Relaxed structures: CoNi

Films of CoNi with (110) faces were cut to different thicknesses. Each has the bulk's composition, and bare surfaces. Indices refer to the conventional cell of the ordered crystal (P4/mmm). On the cubic axes of the simpler crystal in which Co and Ni aren't told apart, (110) is of the type {100}. The in-plane lattice was held at the bulk's, and all atoms relaxed.

CoNi (P4/mmm), spin-polarized, relaxed in PBEsol (Quantum ESPRESSO):
{"group": "P4/mmm", "cell": {"a": 2.445, "c": 10.415}, "sites": [["Co", "1c", 0.5, 0.5, 0], ["Co", "2g", 0, 0, 0.1659], ["Ni", "1b", 0, 0, 0.5], ["Ni", "2h", 0.5, 0.5, 0.3322]]}

The (110) surface of CoNi (P4/mmm), 3.5 Å film, spin-polarized, relaxed in PBEsol (Quantum ESPRESSO):
12
Lattice="10.4115 0 0 0 3.4568 0 0 0 14.7277" pbc="T T F"
Ni 3.471 1.728 6.54
Ni 1.749 0 6.559
Ni 5.192 0 6.559
Co 8.676 0 6.561
Co 6.946 1.728 6.588
Co 10.406 1.728 6.588
Co 6.946 0 8.139
Co 10.406 0 8.139
Ni 3.471 0 8.188
Ni 1.749 1.728 8.169
Ni 5.192 1.728 8.169
Co 8.676 1.728 8.167

The (110) surface of CoNi (P4/mmm), 5.2 Å film, spin-polarized, relaxed in PBEsol (Quantum ESPRESSO):
18
Lattice="10.4115 0 0 0 3.4568 0 0 0 16.4554" pbc="T T F"
Ni 1.726 0 6.545
Ni 5.215 0 6.545
Co 8.676 0 6.532
Ni 3.471 1.728 6.542
Co 6.966 1.728 6.53
Co 10.386 1.728 6.53
Ni 3.471 0 8.228
Co 6.955 0 8.228
Co 10.397 0 8.228
Ni 1.709 1.728 8.228
Ni 5.232 1.728 8.228
Co 8.676 1.728 8.228
Ni 1.726 0 9.911
Ni 5.215 0 9.911
Co 8.676 0 9.923
Ni 3.471 1.728 9.914
Co 6.966 1.728 9.925
Co 10.386 1.728 9.925

The (110) surface of CoNi (P4/mmm), 6.9 Å film, spin-polarized, relaxed in PBEsol (Quantum ESPRESSO):
24
Lattice="10.4115 0 0 0 3.4568 0 0 0 18.1831" pbc="T T F"
Ni 1.729 0 6.548
Ni 5.212 0 6.548
Co 8.676 0 6.54
Ni 3.471 1.728 6.541
Co 6.965 1.728 6.551
Co 10.388 1.728 6.551
Ni 3.471 0 8.213
Co 6.951 0 8.188
Co 10.401 0 8.188
Ni 1.724 1.728 8.215
Ni 5.217 1.728 8.215
Co 8.676 1.728 8.218
Ni 1.724 0 9.968
Ni 5.217 0 9.968
Co 8.676 0 9.965
Ni 3.471 1.728 9.97
Co 6.951 1.728 9.995
Co 10.401 1.728 9.995
Ni 3.471 0 11.642
Co 6.965 0 11.632
Co 10.388 0 11.632
Ni 1.729 1.728 11.635
Ni 5.212 1.728 11.635
Co 8.676 1.728 11.643
